Hexagonal ScAlB4 from first principles

ScAlB4 was derived from ScB2 (P6/mmm) by making a 1 + 1 superlattice of Sc and Al (0001) planes.

r2SCAN: meta-GGA DFT (our DFT code), gave the structure
PBEsol: plane-wave DFT (our DFT code), relaxed for itself

Computing times, on virtual CPUs of a shared AMD EPYC server
Method | k-points | One run
r2SCAN (our DFT code) | 13×13×5 | 19 s on 1 CPU
PBEsol (our DFT code) | 13×13×5 | 13 s on 1 CPU
r2SCAN+D3(BJ) (our DFT code) | 13×13×5 | 18 s on 1 CPU
mBEEF (VASP) | 13×13×5 | not given
HSE06 (our DFT code) | 12×12×5 | 36 s on 2 CPUs
HSEsol (our DFT code) | 12×12×5 | 35 s on 2 CPUs
RPA@r2SCAN (VASP) | n/a | not given
One run is the wall time to compute the 6-atom cell from scratch, at fixed geometry with those k-points, plus any analysis of its bands, orbitals and charges, which differs between methods. The RPA's time for a cell covers about twenty starts of its program, on the primitive cell and several k-meshes, which count as one run.

The plasma energy is the unscreened one, from the bands' slopes on the Fermi surface, which was sampled on a fine grid of its own, and not on the k-mesh. It is not the plasmon's energy, which is shifted by transitions between bands. Among metals that have been measured, Drude fits to optical data mostly come within 10% of such values for simple and noble metals. They are up to about 40% lower for transition metals and their compounds, and lower still for strongly correlated ones. The mean over directions is a root mean square. The resistivity is only the part that phonons cause in a perfect, ordered crystal, by the Boltzmann equation with harmonic phonons and no thermal expansion. ABINIT's is scaled to our DFT code's PBEsol plasma energy. In tests, half of 74 compounds measured 1.1 to 2 times r2SCAN's value, or 1.2 to 2.1 times PBEsol's, in part from their defects. A quarter measured more, carbides often several times as much, and a few about a third less than was computed. The mean over directions is the inverse of the mean conductivity, and is near a polycrystal's value.

data_ScAlB4
_symmetry_space_group_name_H-M 'P6/mmm'
_symmetry_Int_Tables_number 191
_cell_length_a 3.06
_cell_length_b 3.06
_cell_length_c 6.777
_cell_angle_alpha 90
_cell_angle_beta 90
_cell_angle_gamma 120
loop_
_atom_site_label
_atom_site_fract_x
_atom_site_fract_y
_atom_site_fract_z
B1 0.3333 0.6667 0.2352
Al1 0 0 0
Sc1 0 0 0.5

Property | r2SCAN | PBEsol
Formation energy (eV/atom) | −0.487 | −0.486
Volume per atom (Å³) | 9.16 | 9.05
Resistivity from phonons at 300 K (mean over directions), in μΩ cm | 7.66 | 7.32
Drude plasma energy (mean over directions), in eV | 5.90 | 5.74

It has no band gap in r2SCAN, and the states at the Fermi level are mainly Sc d and B p. It has none in HSE06 or HSEsol either.

At 0 K, r2SCAN finds no imaginary vibration in a supercell of 300 atoms. The RPA's numerical error is about 5 meV per atom in a crystal with a clear gap and 15 in one without, or at times three times that, so it doesn't resolve smaller differences. In RPA@r2SCAN (VASP), at the r2SCAN geometry, this crystal's formation energy from the elements is −0.472 eV/atom.